Crystal record: Pd2Au3AgIn3 (P-62m)

The starting structure is a calculated one from the Alexandria database (agm004504518).

How was it computed?
r2SCAN: meta-GGA DFT (VASP), gave the structure
PBEsol: plane-wave DFT (GPAW), relaxed for itself
PET-MAD-S 1.6: machine-learned potential, relaxed for itself

Computing times, on virtual CPUs of a shared Intel Xeon server
Method | k-points | One run
r2SCAN (VASP) | 5×5×11 | not given
r2SCAN (GPAW) | 5×5×11 | 5.3 min on 8 CPUs
PBEsol (GPAW) | 5×5×11 | 2.4 min on 4 CPUs
r2SCAN+rVV10 (VASP) | 5×5×11 | not given
MVS (VASP) | 5×5×11 | not given
PET-MAD-S 1.6 | n/a | under 1 s on 1 CPU
One run is the wall time to compute the 9-atom cell from scratch, at fixed geometry with those k-points, plus any analysis of its bands, orbitals and charges, which differs between methods.

The density of states is a broadened average over interpolated bands, and can be 20% or more from the value at the Fermi level itself.

What does the calculation predict?
Formation energy (eV/atom): r2SCAN gives −0.238, PBEsol gives −0.232, PET-MAD-S 1.6 gives −0.240
Volume per atom (Å³): r2SCAN gives 18.17, PBEsol gives 17.71, PET-MAD-S 1.6 gives 18.44
Density of states at E_F (states/eV per atom): r2SCAN gives 0.32, PBEsol gives 0.33

It has no band gap in r2SCAN. With 6×6×14 k-points in place of 5×5×11, r2SCAN gives a density of states at E_F of 0.28 states/eV per atom.

What is known of its stability?
At 0 K, PET-MAD-S 1.6 finds it unstable against strain.

Where are the atoms?
Hexagonal, P-62m (No. 189), with a = 7.917 Å, c = 3.014 Å
Pd 2c (1/3, 2/3, 0)
Ag 1b (0, 0, 1/2)
In 3g (0, 0.6235, 1/2)
Au 3f (0, 0.2974, 0)